Relaxed structures: Hf2SSeTe2

In Hf2SSeTe2, every Hf atom was replaced by Ti, Ge, Zr or Sn. Each began in the structure of Hf2SSeTe2, and the atoms and the lattice relaxed within its symmetry.

Hf2SSeTe2 (P3m1), relaxed in rVV10 (our DFT code):
{"group": "P3m1", "cell": {"a": 3.869, "c": 12.875}, "sites": [["Hf", "1c", "2/3", "1/3", 0.5286], ["Hf", "1c", "2/3", "1/3", 0.9778], ["S", "1a", 0, 0, 0.628], ["Se", "1b", "1/3", "2/3", 0.8607], ["Te", "1a", 0, 0, 0.1237], ["Te", "1b", "1/3", "2/3", 0.3812]]}

Hf2SSeTe2 (P3m1), relaxed in LDA (VASP):
{"group": "P3m1", "cell": {"a": 3.719, "c": 12.528}, "sites": [["Hf", "1c", "2/3", "1/3", 0.5269], ["Hf", "1c", "2/3", "1/3", 0.9791], ["S", "1a", 0, 0, 0.63], ["Se", "1b", "1/3", "2/3", 0.859], ["Te", "1a", 0, 0, 0.1288], ["Te", "1b", "1/3", "2/3", 0.3762]]}

Hf2SSeTe2 (P3m1), relaxed in r2SCAN+rVV10 (our DFT code):
{"group": "P3m1", "cell": {"a": 3.831, "c": 12.879}, "sites": [["Hf", "1c", "2/3", "1/3", 0.5274], ["Hf", "1c", "2/3", "1/3", 0.9784], ["S", "1a", 0, 0, 0.6261], ["Se", "1b", "1/3", "2/3", 0.8635], ["Te", "1a", 0, 0, 0.1214], ["Te", "1b", "1/3", "2/3", 0.3832]]}

Hf2SSeTe2 (P3m1), relaxed in optB88-vdW (CP2K):
{"group": "P3m1", "cell": {"a": 3.856, "c": 12.98}, "sites": [["Hf", "1c", "2/3", "1/3", 0.5288], ["Hf", "1c", "2/3", "1/3", 0.9773], ["S", "1a", 0, 0, 0.627], ["Se", "1b", "1/3", "2/3", 0.8619], ["Te", "1a", 0, 0, 0.1204], ["Te", "1b", "1/3", "2/3", 0.3846]]}

Ti2SSeTe2 (P3m1), relaxed in rVV10 (our DFT code):
{"group": "P3m1", "cell": {"a": 3.657, "c": 12.894}, "sites": [["S", "1a", 0, 0, 0.629], ["Se", "1b", "1/3", "2/3", 0.8593], ["Te", "1a", 0, 0, 0.116], ["Te", "1b", "1/3", "2/3", 0.3888], ["Ti", "1c", "2/3", "1/3", 0.5359], ["Ti", "1c", "2/3", "1/3", 0.971]]}

Ti2SSeTe2 (P3m1), relaxed in LDA (VASP):
{"group": "P3m1", "cell": {"a": 3.517, "c": 12.521}, "sites": [["S", "1a", 0, 0, 0.634], ["Se", "1b", "1/3", "2/3", 0.8552], ["Te", "1a", 0, 0, 0.118], ["Te", "1b", "1/3", "2/3", 0.3866], ["Ti", "1c", "2/3", "1/3", 0.536], ["Ti", "1c", "2/3", "1/3", 0.9703]]}

Ti2SSeTe2 (P3m1), relaxed in r2SCAN+rVV10 (our DFT code):
{"group": "P3m1", "cell": {"a": 3.619, "c": 12.901}, "sites": [["S", "1a", 0, 0, 0.6279], ["Se", "1b", "1/3", "2/3", 0.8614], ["Te", "1a", 0, 0, 0.1135], ["Te", "1b", "1/3", "2/3", 0.391], ["Ti", "1c", "2/3", "1/3", 0.535], ["Ti", "1c", "2/3", "1/3", 0.9713]]}

Ge2SSeTe2 (P3m1), unstable to distortion according to a learned potential, relaxed in rVV10 (our DFT code):
{"group": "P3m1", "cell": {"a": 3.63, "c": 13.532}, "sites": [["Ge", "1c", "2/3", "1/3", 0.544], ["Ge", "1c", "2/3", "1/3", 0.9615], ["S", "1a", 0, 0, 0.6427], ["Se", "1b", "1/3", "2/3", 0.8516], ["Te", "1a", 0, 0, 0.1353], ["Te", "1b", "1/3", "2/3", 0.3648]]}

Ge2SSeTe2 (P3m1), unstable to distortion according to a learned potential, relaxed in LDA (VASP):
{"group": "P3m1", "cell": {"a": 3.53, "c": 12.573}, "sites": [["Ge", "1c", "2/3", "1/3", 0.5358], ["Ge", "1c", "2/3", "1/3", 0.9694], ["S", "1a", 0, 0, 0.642], ["Se", "1b", "1/3", "2/3", 0.8517], ["Te", "1a", 0, 0, 0.1388], ["Te", "1b", "1/3", "2/3", 0.3623]]}

Ge2SSeTe2 (P3m1), unstable to distortion according to a learned potential, relaxed in r2SCAN+rVV10 (our DFT code):
{"group": "P3m1", "cell": {"a": 3.628, "c": 12.981}, "sites": [["Ge", "1c", "2/3", "1/3", 0.532], ["Ge", "1c", "2/3", "1/3", 0.9714], ["S", "1a", 0, 0, 0.6332], ["Se", "1b", "1/3", "2/3", 0.8595], ["Te", "1a", 0, 0, 0.1177], ["Te", "1b", "1/3", "2/3", 0.3862]]}

Zr2SSeTe2 (P3m1), relaxed in rVV10 (our DFT code):
{"group": "P3m1", "cell": {"a": 3.89, "c": 12.859}, "sites": [["S", "1a", 0, 0, 0.6286], ["Se", "1b", "1/3", "2/3", 0.8597], ["Te", "1a", 0, 0, 0.1256], ["Te", "1b", "1/3", "2/3", 0.3794], ["Zr", "1c", "2/3", "1/3", 0.5292], ["Zr", "1c", "2/3", "1/3", 0.9775]]}

Zr2SSeTe2 (P3m1), relaxed in LDA (VASP):
{"group": "P3m1", "cell": {"a": 3.749, "c": 12.468}, "sites": [["S", "1a", 0, 0, 0.6309], ["Se", "1b", "1/3", "2/3", 0.8577], ["Te", "1a", 0, 0, 0.1318], ["Te", "1b", "1/3", "2/3", 0.3732], ["Zr", "1c", "2/3", "1/3", 0.5267], ["Zr", "1c", "2/3", "1/3", 0.9796]]}

Sn2SSeTe2 (P3m1), relaxed in rVV10 (our DFT code):
{"group": "P3m1", "cell": {"a": 4.023, "c": 12.355}, "sites": [["S", "1a", 0, 0, 0.6449], ["Se", "1b", "1/3", "2/3", 0.8464], ["Sn", "1c", "2/3", "1/3", 0.5288], ["Sn", "1c", "2/3", "1/3", 0.9746], ["Te", "1a", 0, 0, 0.1301], ["Te", "1b", "1/3", "2/3", 0.3752]]}

Sn2SSeTe2 (P3m1), relaxed in LDA (VASP):
{"group": "P3m1", "cell": {"a": 3.893, "c": 11.857}, "sites": [["S", "1a", 0, 0, 0.6475], ["Se", "1b", "1/3", "2/3", 0.8438], ["Sn", "1c", "2/3", "1/3", 0.5282], ["Sn", "1c", "2/3", "1/3", 0.9753], ["Te", "1a", 0, 0, 0.1352], ["Te", "1b", "1/3", "2/3", 0.3699]]}

Sn2SSeTe2 (P3m1), relaxed in r2SCAN+rVV10 (our DFT code):
{"group": "P3m1", "cell": {"a": 3.93, "c": 12.758}, "sites": [["S", "1a", 0, 0, 0.6356], ["Se", "1b", "1/3", "2/3", 0.8562], ["Sn", "1c", "2/3", "1/3", 0.526], ["Sn", "1c", "2/3", "1/3", 0.9774], ["Te", "1a", 0, 0, 0.12], ["Te", "1b", "1/3", "2/3", 0.3848]]}

Sn2SSeTe2 (P3m1), relaxed in optB88-vdW (CP2K):
{"group": "P3m1", "cell": {"a": 4.095, "c": 12.143}, "sites": [["S", "1a", 0, 0, 0.6502], ["Se", "1b", "1/3", "2/3", 0.8416], ["Sn", "1c", "2/3", "1/3", 0.5323], ["Sn", "1c", "2/3", "1/3", 0.9709], ["Te", "1a", 0, 0, 0.1209], ["Te", "1b", "1/3", "2/3", 0.3841]]}

Ge2SSeTe2 (P3m1), held on the lattice of Hf2SSeTe2, relaxed in rVV10 (our DFT code):
{"group": "P3m1", "cell": {"a": 3.869, "c": 12.875}, "sites": [["Ge", "1c", "2/3", "1/3", 0.5443], ["Ge", "1c", "2/3", "1/3", 0.9618], ["S", "1a", 0, 0, 0.6412], ["Se", "1b", "1/3", "2/3", 0.8528], ["Te", "1a", 0, 0, 0.1644], ["Te", "1b", "1/3", "2/3", 0.3356]]}

Ge2SSeTe2 (P3m1), held on the lattice of Hf2SSeTe2, relaxed in LDA (VASP):
{"group": "P3m1", "cell": {"a": 3.719, "c": 12.528}, "sites": [["Ge", "1c", "2/3", "1/3", 0.5239], ["Ge", "1c", "2/3", "1/3", 0.9818], ["S", "1a", 0, 0, 0.6256], ["Se", "1b", "1/3", "2/3", 0.8679], ["Te", "1a", 0, 0, 0.1599], ["Te", "1b", "1/3", "2/3", 0.3409]]}

Ge2SSeTe2 (P3m1), held on the lattice of Hf2SSeTe2, relaxed in r2SCAN+rVV10 (our DFT code):
{"group": "P3m1", "cell": {"a": 3.831, "c": 12.88}, "sites": [["Ge", "1c", "2/3", "1/3", 0.5136], ["Ge", "1c", "2/3", "1/3", 0.9938], ["S", "1a", 0, 0, 0.609], ["Se", "1b", "1/3", "2/3", 0.8855], ["Te", "1a", 0, 0, 0.1612], ["Te", "1b", "1/3", "2/3", 0.3368]]}
